Monoclinic InGaB6N4P4 from first principles

This crystal was built from GaB3N2P2 (Cm; itself made from BN by substitution) by replacing 50% of the Ga by In in an ordered pattern.

The DFT code relaxed the cell in PBEsol, with the DFT code's soft PAW datasets, plane waves to 420 eV, Gaussian smearing of 0.1 eV. A copy was also relaxed with the machine-learned potential PET-OMAD-S.

Computing times, on virtual CPUs of a shared Intel Xeon (Granite Rapids) server
Method | k-points | One run
PBEsol | 12×12×4 | 2.9 min on 6 CPUs
r2SCAN | 12×12×4 | 2.5 min on 8 CPUs
PET-OMAD-S | n/a | under 1 s on 1 CPU
One run is the wall time to compute the 16-atom cell from scratch, at fixed geometry with those k-points, plus any analysis of its bands, orbitals and charges, which differs between methods.

The density of states is a broadened average over interpolated bands, and can be 20% or more from the value at the Fermi level itself. The formation energy's elemental references include orthorhombic P.

The crystal is monoclinic, Cm (No. 8), with a = 12.605 Å, b = 2.895 Å, c = 10.129 Å, β = 92.8°. Its sites are B 2a (0.9770, 0, 0.0293), 2a (0.7568, 0, 0.6820), 2a (0.5303, 0, 0.8381), 2a (0.2040, 0, 0.3909), 2a (0.6963, 0, 0.1675), 2a (0.2895, 0, 0.8902); N 2a (0.0136, 0, 0.8914), 2a (0.2847, 0, 0.7505), 2a (0.8904, 0, 0.4024), 2a (0.2249, 0, 0.2419); P 2a (0.5964, 0, 0.6753), 2a (0.7712, 0, 0.4812), 2a (0.5304, 0, 0.1342), 2a (0.8008, 0, 0.0075); In 2a (0.0473, 0, 0.4770); Ga 2a (0.3864, 0, 0.2738).

At 0 K, PET-OMAD-S finds no imaginary vibration in a supercell of 32 atoms.

Formation energy (eV/atom): PBEsol gives −0.130, PET-OMAD-S gives −0.151
Volume per atom (Å³): PBEsol gives 11.54, PET-OMAD-S gives 11.59
Bulk modulus (GPa): PET-OMAD-S gives 136
Density of states within 0.4 eV of E_F (states/eV per atom): PBEsol gives 0.11

It has no band gap in PBEsol. The tight-binding model GFN1-xTB has no result, as it relaxes the crystal to another structure.